Crystal record: NaFeCrO4 (P4322)

The starting structure is that of LiMnSbO4 (P4322), with Sb replaced by Cr, Li replaced by Na, and Mn replaced by Fe.

VASP relaxed the atoms and the lattice in PBE+U, with PBE PAW potentials (O, Na_pv, Cr_pv, Fe_pv), a 520 eV cutoff, Gaussian smearing of 0.05 eV, U = 3.7 eV on Cr d, U = 5.3 eV on Fe d and 4×4×3 k-points along the computed cell's own vectors. r2SCAN was run once at that geometry, with no U, from the same starting spins. Its potential for Cr has the 3p shell in the core. The spins are collinear and spin–orbit coupling is left out, so no moment has an orbital part. An atom's moment is the part within a sphere round it, so the atoms' moments needn't add up to the cell's. In a test, such moments on V to Ni lay typically 0.2 to 0.4 μB from measured ordered moments. In a test, a search of spin orders like the one below ended with antiparallel spins for three in four known antiferromagnets, and with parallel ones for seven in eight ferromagnets.

Computing times, on virtual CPUs of a shared Intel Xeon server
Method | k-points | Work | Runs | Total CPU time
PBE+U (VASP) | 4×4×3 | 1 cell of 28 atoms, relaxed | 11 | 13 h
r2SCAN (VASP) | 4×4×3 | 1 cell of 28 atoms, fixed geometry | 1 | 66 min
A total includes any relaxation, mostly from another method's geometry, and further runs for band edges, spin states, other properties or references, whose cells and meshes can differ.

The PBE+U formation energy is against the pure elements, each relaxed by the same method but with no U on Cr or Fe. It includes the fitted corrections of Wang et al. (2021) that the Materials Project uses: −0.687 eV for each O, −1.999 eV for each Cr and −2.256 eV for each Fe. In a test on known compounds, such values lay typically 0.05 eV per atom from measured enthalpies, and over 0.18 in one case of ten. It doesn't show whether the crystal is stable against other compounds.

Property | Method and value
Net spin moment of the 28-atom cell | PBE+U gives 12.00 μB, r2SCAN gives 12.01 μB
Formation energy | PBE+U gives −1.844 eV/atom
Volume | PBE+U gives 11.20 Å³ per atom

In PBE+U the state given has antiparallel spins that don't cancel, and a gap at the computed k-points. Its spins started with sizes of 4 μB on Cr and 5 μB on Fe. The crystal was first relaxed from a start with parallel spins, and two other patterns of signs were then tried at that geometry. The lower lay 74 meV per atom of Cr or Fe below the first state, so it was relaxed in its turn and is the one given. The first had parallel spins, with a net moment of 28.00 μB for this cell. An order that wasn't tried may lie lower. The relaxation kept the symmetry of the atoms and their starting spins. Any distortions of under 0.02 Å were then averaged out.

The crystal is tetragonal, P4322 (No. 95), with a = 6.157 Å, c = 8.272 Å. These and the sites are of the conventional cell, and the computed one has 28 atoms.

Element | Site | Position | Spin moment in PBE+U (μB) | Spin moment in r2SCAN (μB)
O | 8d | 0.2885, 0.0147, 0.4724 | 0.16 | 0.19
O | 8d | 0.5139, 0.2808, 0.2714 | 0.16 | 0.20
Na | 4a | 0, 0.7635, 0 | 0.00 | 0.00
Cr | 4b | 1/2, 0.7681, 0 | −1.99 | −1.90
Fe | 4c | 0.2628, 0.2628, 0.1250 | 4.21 | 3.97